Relaxed structures: AgCuSn

In AgCuSn, every Ag atom was replaced by Ni or Au. Each began in the structure of AgCuSn, and the atoms and the lattice relaxed within its symmetry.

AgCuSn (I4/mmm), relaxed in PBEsol (VASP):
{"group": "I4/mmm", "cell": {"a": 4.123, "c": 12.592}, "sites": [["Ag", "4e", 0, 0, 0.1323], ["Cu", "4c", 0, 0.5, 0], ["Sn", "4e", 0, 0, 0.3532]]}

AgCuSn (I4/mmm), relaxed in LDA (GPAW):
{"group": "I4/mmm", "cell": {"a": 4.074, "c": 12.429}, "sites": [["Ag", "4e", 0, 0, 0.1321], ["Cu", "4c", 0, 0.5, 0], ["Sn", "4e", 0, 0, 0.3527]]}

NiCuSn (I4/mmm), relaxed in PBEsol (VASP):
{"group": "I4/mmm", "cell": {"a": 3.66, "c": 12.918}, "sites": [["Cu", "4c", 0, 0.5, 0], ["Ni", "4e", 0, 0, 0.1292], ["Sn", "4e", 0, 0, 0.3309]]}

NiCuSn (I4/mmm), relaxed in LDA (GPAW):
{"group": "I4/mmm", "cell": {"a": 3.618, "c": 12.759}, "sites": [["Cu", "4c", 0, 0.5, 0], ["Ni", "4e", 0, 0, 0.1296], ["Sn", "4e", 0, 0, 0.3312]]}

AuCuSn (I4/mmm), relaxed in LDA (GPAW):
{"group": "I4/mmm", "cell": {"a": 4.047, "c": 12.657}, "sites": [["Au", "4e", 0, 0, 0.1314], ["Cu", "4c", 0, 0.5, 0], ["Sn", "4e", 0, 0, 0.3453]]}

NiCuSn (I4/mmm), held on the lattice of AgCuSn, relaxed in PBEsol (VASP):
{"group": "I4/mmm", "cell": {"a": 4.123, "c": 12.592}, "sites": [["Cu", "4c", 0, 0.5, 0], ["Ni", "4e", 0, 0, 0.1188], ["Sn", "4e", 0, 0, 0.3372]]}

NiCuSn (I4/mmm), held on the lattice of AgCuSn, relaxed in LDA (GPAW):
{"group": "I4/mmm", "cell": {"a": 4.073, "c": 12.432}, "sites": [["Cu", "4c", 0, 0.5, 0], ["Ni", "4e", 0, 0, 0.1188], ["Sn", "4e", 0, 0, 0.3374]]}
